Relaxed structures: Cd6S5Se

In Cd6S5Se, a fraction x of the S atoms was replaced by Te. Every composition used one cell of 12 atoms with 5 of these sites, and the atoms and the lattice relaxed.

Cd6S5Se (P31m), relaxed in HSE06:
{"group": "P31m", "cell": {"a": 7.272, "c": 6.826}, "sites": [["Cd", "1a", 0, 0, 0.9859], ["Cd", "2b", "1/3", "2/3", 0.0019], ["Cd", "3c", 0, 0.6566, 0.5036], ["S", "2b", "1/3", "2/3", 0.3764], ["S", "3c", 0, 0.6634, 0.8776], ["Se", "1a", 0, 0, 0.3758]]}

Cd6TeS4Se (Cm), relaxed in HSE06:
{"group": "Cm", "cell": {"a": 7.398, "b": 12.826, "c": 6.957, "beta": 90.0}, "sites": [["Cd", "2a", 0.3442, 0, 0.4687], ["Cd", "2a", 0.4735, 0.5, 0.9952], ["Cd", "4b", 0.0123, 0.3205, 0.0108], ["Cd", "4b", 0.3289, 0.3284, 0.5079], ["S", "4b", 0.0043, 0.3292, 0.3778], ["S", "4b", 0.3315, 0.3315, 0.8764], ["Se", "2a", 0.4926, 0.5, 0.3773], ["Te", "2a", 0.336, 0, 0.8748]]}

Cd6TeS4Se (Cm), relaxed in PBEsol:
{"group": "Cm", "cell": {"a": 7.317, "b": 12.685, "c": 6.888, "beta": 90.0}, "sites": [["Cd", "2a", 0.0271, 0, 0.0049], ["Cd", "2a", 0.1553, 0.5, 0.5319], ["Cd", "4b", 0.1711, 0.1718, 0.4917], ["Cd", "4b", 0.4877, 0.1796, 0.9887], ["S", "4b", 0.1687, 0.1686, 0.1239], ["S", "4b", 0.4955, 0.1709, 0.6221], ["Se", "2a", 0.0074, 0, 0.6228], ["Te", "2a", 0.1641, 0.5, 0.1256]]}

Cd6Te3S2Se (Cm), relaxed in HSE06:
{"group": "Cm", "cell": {"a": 7.673, "b": 13.265, "c": 7.239, "beta": 90.01}, "sites": [["Cd", "2a", 0.3168, 0, 0.5138], ["Cd", "2a", 0.4761, 0.5, 0.9964], ["Cd", "4b", 0.0134, 0.3207, 0.0182], ["Cd", "4b", 0.3401, 0.3407, 0.4739], ["S", "4b", 0.336, 0.3358, 0.1209], ["Se", "2a", 0.4902, 0.5, 0.6258], ["Te", "2a", 0.3294, 0, 0.1231], ["Te", "4b", 0.0042, 0.3293, 0.6264]]}

Cd6Te3S2Se (Cm), relaxed in PBEsol:
{"group": "Cm", "cell": {"a": 7.587, "b": 13.115, "c": 7.166, "beta": 90.01}, "sites": [["Cd", "2a", 0.0238, 0, 0.0034], ["Cd", "2a", 0.1835, 0.5, 0.4858], ["Cd", "4b", 0.16, 0.1594, 0.5271], ["Cd", "4b", 0.4863, 0.1794, 0.9814], ["S", "4b", 0.1639, 0.1642, 0.8796], ["Se", "2a", 0.0105, 0, 0.3736], ["Te", "2a", 0.1704, 0.5, 0.8767], ["Te", "4b", 0.4958, 0.1708, 0.3731]]}

Cd6Te3S2Se (Cm), relaxed in r2SCAN:
{"group": "Cm", "cell": {"a": 7.667, "b": 13.241, "c": 7.235, "beta": 90.01}, "sites": [["Cd", "2a", 0.3169, 0, 0.5142], ["Cd", "2a", 0.4755, 0.5, 0.996], ["Cd", "4b", 0.0133, 0.3206, 0.0186], ["Cd", "4b", 0.3405, 0.3408, 0.4734], ["S", "4b", 0.3357, 0.3359, 0.1206], ["Se", "2a", 0.4903, 0.5, 0.6261], ["Te", "2a", 0.3288, 0, 0.1232], ["Te", "4b", 0.0048, 0.3291, 0.6267]]}

Cd6Te4SSe (Cm), relaxed in HSE06:
{"group": "Cm", "cell": {"a": 7.797, "b": 13.533, "c": 7.369, "beta": 90.0}, "sites": [["Cd", "2a", 0.1802, 0.5, 0.5296], ["Cd", "2a", 0.477, 0.5, 0.0123], ["Cd", "4b", 0.0129, 0.3455, 0.99], ["Cd", "4b", 0.1585, 0.1591, 0.4914], ["S", "2a", 0.1723, 0.5, 0.878], ["Se", "2a", 0.4905, 0.5, 0.3761], ["Te", "4b", 0.0041, 0.3373, 0.3752], ["Te", "4b", 0.1645, 0.1645, 0.8763]]}

Cd6Te4SSe (Cm), relaxed in PBEsol:
{"group": "Cm", "cell": {"a": 7.707, "b": 13.378, "c": 7.293, "beta": 90.0}, "sites": [["Cd", "2a", 0.18, 0.5, 0.5306], ["Cd", "2a", 0.477, 0.5, 0.0126], ["Cd", "4b", 0.0132, 0.3456, 0.9899], ["Cd", "4b", 0.1583, 0.1591, 0.4913], ["S", "2a", 0.1726, 0.5, 0.8782], ["Se", "2a", 0.49, 0.5, 0.3758], ["Te", "4b", 0.0041, 0.3374, 0.3749], ["Te", "4b", 0.1646, 0.1644, 0.8762]]}

Cd6Te4SSe (Cm), relaxed in r2SCAN:
{"group": "Cm", "cell": {"a": 7.782, "b": 13.521, "c": 7.367, "beta": 90.0}, "sites": [["Cd", "2a", 0.0236, 0, 0.987], ["Cd", "2a", 0.3192, 0, 0.4697], ["Cd", "4b", 0.3413, 0.341, 0.5088], ["Cd", "4b", 0.4873, 0.1544, 0.0101], ["S", "2a", 0.3279, 0, 0.1219], ["Se", "2a", 0.0093, 0, 0.624], ["Te", "4b", 0.3361, 0.3356, 0.1238], ["Te", "4b", 0.4953, 0.1625, 0.625]]}

Cd6Te5Se (P31m), relaxed in HSE06:
{"group": "P31m", "cell": {"a": 7.945, "c": 7.513}, "sites": [["Cd", "1a", 0, 0, 0.0215], ["Cd", "2b", "1/3", "2/3", 0.9984], ["Cd", "3c", 0, 0.6812, 0.4961], ["Se", "1a", 0, 0, 0.3777], ["Te", "2b", "1/3", "2/3", 0.3764], ["Te", "3c", 0, 0.6718, 0.875]]}
